Relaxed structures: K2Mg2Si2O7

One point defect at a time was put into K2Mg2Si2O7: Mg vacancy; Si vacancy. The perfect cell has 39 atoms. Its lattice was held, and the atoms relaxed.

K2Mg2Si2O7 (P-31m), relaxed in r2SCAN+D3(BJ):
{"group": "P-31m", "cell": {"a": 5.055, "c": 6.567}, "sites": [["K", "2c", "1/3", "2/3", 0], ["Mg", "2d", "1/3", "2/3", 0.5], ["O", "1a", 0, 0, 0], ["O", "6k", 0, 0.3117, 0.319], ["Si", "2e", 0, 0, 0.2576]]}

A neutral Mg vacancy in K2Mg2Si2O7 (P-31m), 39-atom cell, spin-polarized, relaxed in r2SCAN:
{"group": "R32", "cell": {"a": 8.798, "c": 19.774}, "sites": [["K", "3b", 0, 0, 0.5], ["K", "6c", 0, 0, 0.1534], ["K", "9e", 0, 0.3369, 0.5], ["Mg", "6c", 0, 0, 0.3312], ["Mg", "9d", 0, 0.3163, 0], ["O", "9e", 0, 0.6782, 0.5], ["O", "18f", 0.0871, 0.5588, 0.728], ["O", "18f", 0.0992, 0.8724, 0.7294], ["O", "18f", 0.1027, 0.5526, 0.0594], ["Si", "18f", 0.001, 0.656, 0.0813]]}

A neutral Mg vacancy in K2Mg2Si2O7 (P-31m), 39-atom cell, spin-polarized, relaxed in PBEsol:
{"group": "R32", "cell": {"a": 8.811, "c": 19.75}, "sites": [["K", "3a", 0, 0, 0], ["K", "6c", 0, 0, 0.3477], ["K", "9d", 0, 0.3368, 0], ["Mg", "6c", 0, 0, 0.169], ["Mg", "9e", 0, 0.316, 0.5], ["O", "9d", 0, 0.6795, 0], ["O", "18f", 0.0872, 0.5578, 0.2283], ["O", "18f", 0.0996, 0.8732, 0.2297], ["O", "18f", 0.1034, 0.552, 0.5592], ["Si", "18f", 0.0015, 0.6564, 0.581]]}

A neutral Mg vacancy in K2Mg2Si2O7 (P-31m), 39-atom cell, spin-polarized, relaxed in r2SCAN+D3(BJ):
{"group": "R32", "cell": {"a": 8.756, "c": 19.702}, "sites": [["K", "3a", 0, 0, 0], ["K", "6c", 0, 0, 0.3459], ["K", "9d", 0, 0.3368, 0], ["Mg", "6c", 0, 0, 0.1686], ["Mg", "9e", 0, 0.3164, 0.5], ["O", "9d", 0, 0.6777, 0], ["O", "18f", 0.0888, 0.5595, 0.2279], ["O", "18f", 0.1, 0.8737, 0.2293], ["O", "18f", 0.103, 0.5526, 0.5594], ["Si", "18f", 0.0005, 0.6561, 0.5812]]}

A neutral Si vacancy in K2Mg2Si2O7 (P-31m), 39-atom cell, spin-polarized, relaxed in r2SCAN:
{"group": "R3m", "cell": {"a": 8.798, "c": 19.774}, "sites": [["K", "18c", 0.0023, 0.3309, 0.0011], ["Mg", "18c", 0.0019, 0.3293, 0.5014], ["O", "3a", 0, 0, 0.3308], ["O", "3a", 0, 0, 0.6675], ["O", "3a", 0, 0, 0.9971], ["O", "9b", 0.1031, 0.2062, 0.223], ["O", "9b", 0.1033, 0.2066, 0.5615], ["O", "9b", 0.1036, 0.2071, 0.893], ["O", "9b", 0.2033, 0.4066, 0.7735], ["O", "9b", 0.2054, 0.1027, 0.4394], ["O", "9b", 0.2069, 0.1034, 0.7737], ["Si", "3a", 0, 0, 0.244], ["Si", "3a", 0, 0, 0.4175], ["Si", "3a", 0, 0, 0.5824], ["Si", "3a", 0, 0, 0.7529], ["Si", "3a", 0, 0, 0.9146]]}

A neutral Si vacancy in K2Mg2Si2O7 (P-31m), 39-atom cell, spin-polarized, relaxed in PBEsol:
{"group": "R3m", "cell": {"a": 8.811, "c": 19.75}, "sites": [["K", "18c", 0.0028, 0.3395, 0.6669], ["Mg", "18c", 0.0018, 0.3312, 0.5028], ["O", "3a", 0, 0, 0.0007], ["O", "3a", 0, 0, 0.3309], ["O", "3a", 0, 0, 0.6673], ["O", "9b", 0.1032, 0.2064, 0.2225], ["O", "9b", 0.1037, 0.2073, 0.894], ["O", "9b", 0.1038, 0.2077, 0.5616], ["O", "9b", 0.19, 0.3801, 0.7699], ["O", "9b", 0.2069, 0.1035, 0.4399], ["O", "9b", 0.2077, 0.1038, 0.7733], ["Si", "3a", 0, 0, 0.2439], ["Si", "3a", 0, 0, 0.4182], ["Si", "3a", 0, 0, 0.5817], ["Si", "3a", 0, 0, 0.752], ["Si", "3a", 0, 0, 0.9177]]}

A neutral Si vacancy in K2Mg2Si2O7 (P-31m), 39-atom cell, spin-polarized, relaxed in r2SCAN+D3(BJ):
{"group": "R3m", "cell": {"a": 8.756, "c": 19.702}, "sites": [["K", "18c", 0.0023, 0.331, 0.001], ["Mg", "18c", 0.0017, 0.3293, 0.5013], ["O", "3a", 0, 0, 0.3309], ["O", "3a", 0, 0, 0.6676], ["O", "3a", 0, 0, 0.9976], ["O", "9b", 0.1035, 0.2069, 0.2231], ["O", "9b", 0.1037, 0.2073, 0.5615], ["O", "9b", 0.1039, 0.2078, 0.8931], ["O", "9b", 0.2038, 0.4076, 0.7732], ["O", "9b", 0.2062, 0.1031, 0.4395], ["O", "9b", 0.2076, 0.1038, 0.7737], ["Si", "3a", 0, 0, 0.2439], ["Si", "3a", 0, 0, 0.4176], ["Si", "3a", 0, 0, 0.5823], ["Si", "3a", 0, 0, 0.753], ["Si", "3a", 0, 0, 0.9148]]}
